BaCrS2O8 (R-3)

This crystal was derived from BaMnS2O8 (R-3) by replacing Mn by Cr.

Method
r2SCAN: meta-GGA DFT (VASP), gave the structure
MACE-MPA-0: machine-learned potential, relaxed for itself

Computing times, on virtual CPUs of a shared Intel Xeon server
Method | k-points | One run
r2SCAN (VASP) | 8×8×8 | not given
HSE06 (VASP) | 4×4×4 | not given
MACE-MPA-0 | n/a | under 1 s on 1 CPU
PBEsol+DMFT (w2dynamics) | 8×8×8 | 12 min on 8 CPUs
One run is the wall time to compute the 12-atom cell from scratch, at fixed geometry with those k-points, plus any analysis of its bands, orbitals and charges, which differs between methods. DMFT's k-points and times are for primitive cells, which can have fewer atoms, and one run covers its bands and all the iterations of its loop.

A machine-learned potential finds that this structure, once disturbed, distorts and gains at least 9 meV per atom. r2SCAN often misses the gap of magnetic compounds like this one. The formation energy's elemental references include the S8 molecule. The density of states is a broadened average over interpolated bands, and can be 20% or more from the value at the Fermi level itself. The spins were started parallel, and another order may lie lower.

Structure
The crystal is trigonal (R-3). Its primitive cell in POSCAR format:
BaCrS2O8
1.0
4.9297 0 0
-2.4648 -4.2692 0
0 2.8461 -7.3649
O S Cr Ba
8 2 1 1
Direct
0.3123 0.6246 0.9369
0.6877 0.3754 0.0631
0.5041 0.4382 0.674
0.4959 0.5618 0.326
0.2357 0.7399 0.674
0.7643 0.2601 0.326
0.9341 0.1698 0.674
0.0659 0.8302 0.326
0.2451 0.4902 0.7353
0.7549 0.5098 0.2647
0.5 0 0.5
0 0 0

Properties
Method | Formation energy (eV/atom) | Spin moment per atom (μB) | Volume per atom (Å³) | Density of states within 0.4 eV of E_F (states/eV per atom)
r2SCAN | −2.039 | 0.33 | 12.92 | 0.23
MACE-MPA-0 | n/a | n/a | 13.92 | n/a

It has no band gap in r2SCAN, and the states at the Fermi level are mainly Cr d. Dynamical mean-field theory (PBEsol+DMFT in w2dynamics; U = 5.7 eV and J = 0.7 eV on Cr d; a static U of 8 eV on O p and 3 eV on S p) describes the paramagnet at 600 K. Such results depend on U and J, and a gap is typically 0.6 eV off. The paramagnet is an insulator, whose states are 79% Cr d just below the gap and 86% just above. It has a gap of about 2.7 eV and unscreened d moments of up to 3.9 μB.

Stability
At 0 K, MACE-MPA-0 finds it unstable, with imaginary vibration at the zone centre (down to 102i cm⁻¹).